Relaxed structures: Zr2Co

In Zr2Co, one Zr atom in 16 was replaced by Sc, Ti or Hf. All runs used one cell of 24 atoms, in which the atoms and the lattice relaxed.

Zr2Co (I4/mcm), relaxed in HISS:
{"group": "I4/mcm", "cell": {"a": 6.237, "c": 5.658}, "sites": [["Co", "4a", 0, 0, 0.25], ["Zr", "8h", 0.1794, 0.3206, 0]]}

Sc substituting for Zr in Zr2Co (I4/mcm), 1 in 16, relaxed in r2SCAN:
{"group": "Imm2", "cell": {"a": 8.916, "b": 11.153, "c": 8.879}, "sites": [["Co", "8e", 0.2491, 0.1245, 0.2527], ["Co", "8e", 0.2496, 0.3741, 0.249], ["Sc", "2a", 0, 0, 0.6739], ["Zr", "2a", 0, 0, 0.3194], ["Zr", "2b", 0, 0.5, 0.3257], ["Zr", "2b", 0, 0.5, 0.6751], ["Zr", "4c", 0.1754, 0.5, 0.0013], ["Zr", "4c", 0.1768, 0, 0.9992], ["Zr", "4d", 0, 0.2491, 0.8233], ["Zr", "4d", 0, 0.2503, 0.1757], ["Zr", "8e", 0.1761, 0.2507, 0.5]]}

Sc substituting for Zr in Zr2Co (I4/mcm), 1 in 16, relaxed in PBEsol:
{"group": "Imm2", "cell": {"a": 8.858, "b": 10.867, "c": 8.825}, "sites": [["Co", "8e", 0.249, 0.1258, 0.7481], ["Co", "8e", 0.249, 0.1246, 0.2536], ["Sc", "2a", 0, 0, 0.6713], ["Zr", "2a", 0, 0, 0.3216], ["Zr", "2b", 0, 0.5, 0.3303], ["Zr", "2b", 0, 0.5, 0.67], ["Zr", "4c", 0.1716, 0.5, 0.0012], ["Zr", "4c", 0.1727, 0, 0.9992], ["Zr", "4d", 0, 0.2495, 0.8273], ["Zr", "4d", 0, 0.2503, 0.1719], ["Zr", "8e", 0.1721, 0.2515, 0.5001]]}

Sc substituting for Zr in Zr2Co (I4/mcm), 1 in 16, relaxed in HSE06:
{"group": "Imm2", "cell": {"a": 8.849, "b": 11.261, "c": 8.816}, "sites": [["Co", "8e", 0.249, 0.3737, 0.2489], ["Co", "8e", 0.249, 0.1242, 0.2525], ["Sc", "2a", 0, 0, 0.6759], ["Zr", "2a", 0, 0, 0.317], ["Zr", "2b", 0, 0.5, 0.3234], ["Zr", "2b", 0, 0.5, 0.6773], ["Zr", "4c", 0.1777, 0.5, 0.0012], ["Zr", "4c", 0.1793, 0, 0.9991], ["Zr", "4d", 0, 0.249, 0.8213], ["Zr", "4d", 0, 0.2504, 0.1783], ["Zr", "8e", 0.1783, 0.2505, 0.5001]]}

Sc substituting for Zr in Zr2Co (I4/mcm), 1 in 16, relaxed in HISS:
{"group": "Imm2", "cell": {"a": 8.841, "b": 11.334, "c": 8.796}, "sites": [["Co", "8e", 0.2485, 0.3739, 0.2495], ["Co", "8e", 0.249, 0.1242, 0.2516], ["Sc", "2a", 0, 0, 0.6769], ["Zr", "2a", 0, 0, 0.3159], ["Zr", "2b", 0, 0.5, 0.3218], ["Zr", "2b", 0, 0.5, 0.68], ["Zr", "4c", 0.1792, 0.5, 0.0015], ["Zr", "4c", 0.181, 0, 0.9994], ["Zr", "4d", 0, 0.2487, 0.8196], ["Zr", "4d", 0, 0.2509, 0.1799], ["Zr", "8e", 0.1799, 0.2502, 0.5]]}

Ti substituting for Zr in Zr2Co (I4/mcm), 1 in 16, relaxed in r2SCAN:
{"group": "Imm2", "cell": {"a": 8.86, "b": 11.063, "c": 8.885}, "sites": [["Co", "8e", 0.2396, 0.1223, 0.7546], ["Co", "8e", 0.2497, 0.1253, 0.2475], ["Ti", "2a", 0, 0, 0.8187], ["Zr", "2a", 0, 0, 0.1713], ["Zr", "2b", 0, 0.5, 0.1725], ["Zr", "2b", 0, 0.5, 0.8286], ["Zr", "4c", 0.1748, 0, 0.5015], ["Zr", "4c", 0.1767, 0.5, 0.4978], ["Zr", "4d", 0, 0.2473, 0.6754], ["Zr", "4d", 0, 0.2509, 0.3243], ["Zr", "8e", 0.1746, 0.2514, 0.0006]]}

Ti substituting for Zr in Zr2Co (I4/mcm), 1 in 16, relaxed in PBEsol:
{"group": "Imm2", "cell": {"a": 8.814, "b": 10.739, "c": 8.841}, "sites": [["Co", "8e", 0.2393, 0.1224, 0.755], ["Co", "8e", 0.2497, 0.3746, 0.7476], ["Ti", "2a", 0, 0, 0.8238], ["Zr", "2a", 0, 0, 0.1673], ["Zr", "2b", 0, 0.5, 0.169], ["Zr", "2b", 0, 0.5, 0.8344], ["Zr", "4c", 0.17, 0, 0.5011], ["Zr", "4c", 0.1718, 0.5, 0.4985], ["Zr", "4d", 0, 0.2476, 0.6699], ["Zr", "4d", 0, 0.251, 0.3274], ["Zr", "8e", 0.1697, 0.2515, 0.0003]]}

Ti substituting for Zr in Zr2Co (I4/mcm), 1 in 16, relaxed in HSE06:
{"group": "Imm2", "cell": {"a": 8.787, "b": 11.185, "c": 8.816}, "sites": [["Co", "8e", 0.2399, 0.1226, 0.7548], ["Co", "8e", 0.2499, 0.1253, 0.2469], ["Ti", "2a", 0, 0, 0.8158], ["Zr", "2a", 0, 0, 0.1739], ["Zr", "2b", 0, 0.5, 0.174], ["Zr", "2b", 0, 0.5, 0.8252], ["Zr", "4c", 0.1769, 0, 0.5018], ["Zr", "4c", 0.1798, 0.5, 0.4969], ["Zr", "4d", 0, 0.247, 0.6786], ["Zr", "4d", 0, 0.251, 0.323], ["Zr", "8e", 0.1771, 0.2516, 0.0009]]}

Ti substituting for Zr in Zr2Co (I4/mcm), 1 in 16, relaxed in HISS:
{"group": "Imm2", "cell": {"a": 8.775, "b": 11.259, "c": 8.795}, "sites": [["Co", "8e", 0.242, 0.1228, 0.7535], ["Co", "8e", 0.2495, 0.3749, 0.7478], ["Ti", "2a", 0, 0, 0.8137], ["Zr", "2a", 0, 0, 0.1739], ["Zr", "2b", 0, 0.5, 0.1762], ["Zr", "2b", 0, 0.5, 0.8212], ["Zr", "4c", 0.1776, 0, 0.5012], ["Zr", "4c", 0.1818, 0.5, 0.4961], ["Zr", "4d", 0, 0.2467, 0.6813], ["Zr", "4d", 0, 0.251, 0.3227], ["Zr", "8e", 0.1789, 0.2511, 0.0018]]}

Hf substituting for Zr in Zr2Co (I4/mcm), 1 in 16, relaxed in r2SCAN:
{"group": "Imm2", "cell": {"a": 8.89, "b": 11.124, "c": 8.906}, "sites": [["Co", "8e", 0.2472, 0.1245, 0.7511], ["Co", "8e", 0.2496, 0.3749, 0.7493], ["Hf", "2a", 0, 0, 0.8247], ["Zr", "2a", 0, 0, 0.1773], ["Zr", "2b", 0, 0.5, 0.1753], ["Zr", "2b", 0, 0.5, 0.826], ["Zr", "4c", 0.1755, 0, 0.5014], ["Zr", "4c", 0.1762, 0.5, 0.4997], ["Zr", "4d", 0, 0.2497, 0.6744], ["Zr", "4d", 0, 0.2503, 0.3234], ["Zr", "8e", 0.1751, 0.25, 0.9993]]}

Hf substituting for Zr in Zr2Co (I4/mcm), 1 in 16, relaxed in PBEsol:
{"group": "Imm2", "cell": {"a": 8.846, "b": 10.79, "c": 8.86}, "sites": [["Co", "8e", 0.2474, 0.1247, 0.7512], ["Co", "8e", 0.2494, 0.3749, 0.7492], ["Hf", "2a", 0, 0, 0.829], ["Zr", "2a", 0, 0, 0.1729], ["Zr", "2b", 0, 0.5, 0.1706], ["Zr", "2b", 0, 0.5, 0.8312], ["Zr", "4c", 0.1704, 0, 0.5011], ["Zr", "4c", 0.1713, 0.5, 0.4997], ["Zr", "4d", 0, 0.2499, 0.6695], ["Zr", "4d", 0, 0.2501, 0.328], ["Zr", "8e", 0.1701, 0.2502, 0.9995]]}

Hf substituting for Zr in Zr2Co (I4/mcm), 1 in 16, relaxed in HSE06:
{"group": "Imm2", "cell": {"a": 8.83, "b": 11.238, "c": 8.835}, "sites": [["Co", "8e", 0.2477, 0.1248, 0.751], ["Co", "8e", 0.2499, 0.375, 0.7492], ["Hf", "2a", 0, 0, 0.8224], ["Zr", "2a", 0, 0, 0.1796], ["Zr", "2b", 0, 0.5, 0.1776], ["Zr", "2b", 0, 0.5, 0.8237], ["Zr", "4c", 0.1779, 0, 0.5014], ["Zr", "4c", 0.1782, 0.5, 0.4997], ["Zr", "4d", 0, 0.2499, 0.6769], ["Zr", "4d", 0, 0.2501, 0.3213], ["Zr", "8e", 0.1775, 0.2501, 0.9993]]}

Hf substituting for Zr in Zr2Co (I4/mcm), 1 in 16, relaxed in HISS:
{"group": "Imm2", "cell": {"a": 8.812, "b": 11.309, "c": 8.824}, "sites": [["Co", "8e", 0.248, 0.1246, 0.7507], ["Co", "8e", 0.2499, 0.3749, 0.7495], ["Hf", "2a", 0, 0, 0.8215], ["Zr", "2a", 0, 0, 0.1812], ["Zr", "2b", 0, 0.5, 0.179], ["Zr", "2b", 0, 0.5, 0.8213], ["Zr", "4c", 0.1795, 0, 0.5014], ["Zr", "4c", 0.1799, 0.5, 0.4998], ["Zr", "4d", 0, 0.2495, 0.6786], ["Zr", "4d", 0, 0.2505, 0.3198], ["Zr", "8e", 0.1792, 0.25, 0.9993]]}
